Relaxed structures: WMoSe3Te

In WMoSe3Te, one Te atom in 4 was replaced by P or As. All runs used one cell of 24 atoms, in which the atoms and the lattice relaxed.

P substituting for Te in WMoSe3Te (P3m1), 1 in 4, spin-polarized, relaxed in rev-vdW-DF2 (VASP):
{"group": "P3m1", "cell": {"a": 6.69, "c": 13.176}, "sites": [["Mo", "1c", "2/3", "1/3", 0.246], ["Mo", "3d", 0.1669, 0.3337, 0.2469], ["P", "1c", "2/3", "1/3", 0.6367], ["Se", "1a", 0, 0, 0.1205], ["Se", "1a", 0, 0, 0.3724], ["Se", "1c", "2/3", "1/3", 0.8906], ["Se", "3d", 0.0008, 0.5004, 0.1204], ["Se", "3d", 0.1672, 0.3344, 0.8813], ["Se", "3d", 0.5009, 0.0019, 0.3729], ["Te", "3d", 0.1674, 0.3348, 0.6137], ["W", "1a", 0, 0, 0.7578], ["W", "3d", 0.5081, 0.0161, 0.7569]]}

As substituting for Te in WMoSe3Te (P3m1), 1 in 4, relaxed in rev-vdW-DF2 (VASP):
{"group": "P3m1", "cell": {"a": 6.696, "c": 13.221}, "sites": [["As", "1c", "2/3", "1/3", 0.6234], ["Mo", "1c", "2/3", "1/3", 0.2457], ["Mo", "3d", 0.1668, 0.3336, 0.2459], ["Se", "1a", 0, 0, 0.1202], ["Se", "1a", 0, 0, 0.3714], ["Se", "1c", "2/3", "1/3", 0.8911], ["Se", "3d", 0.0003, 0.5002, 0.1203], ["Se", "3d", 0.1678, 0.3355, 0.8827], ["Se", "3d", 0.5004, 0.0008, 0.3717], ["Te", "3d", 0.1671, 0.3343, 0.6164], ["W", "1a", 0, 0, 0.76], ["W", "3d", 0.5081, 0.0163, 0.759]]}
